Computed properties of W2HfSnTe8 (C2/m)

W2HfSnTe8 was derived from WSnS4 (Imma; itself made from SnS2 by substitution) by replacing 50% of the Sn by Hf in an ordered pattern, then replacing S by Te.

Method
PBEsol: plane-wave DFT, gave the structure
PET-MAD-S 1.6: machine-learned potential, relaxed for itself

Computing times, on virtual CPUs of a shared Intel Xeon (Granite Rapids) server
Method | k-points | One run
PBEsol | 6×6×6 | 3.3 min on 4 CPUs
r2SCAN | 6×6×6 | 3.9 min on 8 CPUs
PET-MAD-S 1.6 | n/a | under 1 s on 1 CPU
One run is the wall time to compute the 12-atom cell from scratch, at fixed geometry with those k-points, plus any analysis of its bands, orbitals and charges, which differs between methods.

A machine-learned potential finds that this structure, once disturbed, distorts and gains at least 35 meV per atom. The density of states is a broadened average over interpolated bands, and can be 20% or more from the value at the Fermi level itself.

Properties
Formation energy (eV/atom): PBEsol gives −0.142, PET-MAD-S 1.6 gives −0.199
Volume per atom (Å³): PBEsol gives 28.62, PET-MAD-S 1.6 gives 30.28
Bulk modulus (GPa): PET-MAD-S 1.6 gives 31
Density of states within 0.4 eV of E_F (states/eV per atom): PBEsol gives 0.50

It has no band gap in PBEsol, and the states at the Fermi level are mainly W d and Te p.

Stability
At 0 K, PET-MAD-S 1.6 finds it unstable, with imaginary vibration at the zone centre (down to 136i cm⁻¹).

Structure
The crystal is monoclinic (C2/m). Its primitive cell in POSCAR format:
W2HfSnTe8
1.0
-3.6465 -3.7863 5.2391
3.6465 4.7197 5.9081
-3.6465 3.7863 -5.2391
Te Hf Sn W
8 1 1 2
Direct
0.2628 0.2742 0.5113
0.7349 0.2666 0.4906
0.2534 0.7448 0.9914
0.276 0.2666 0.0317
0.7372 0.7258 0.4887
0.2651 0.7334 0.5094
0.7466 0.2552 0.0086
0.724 0.7334 0.9683
0 0.5 0
0 0 0.5
0.5 0.5 0
0 0.5 0.5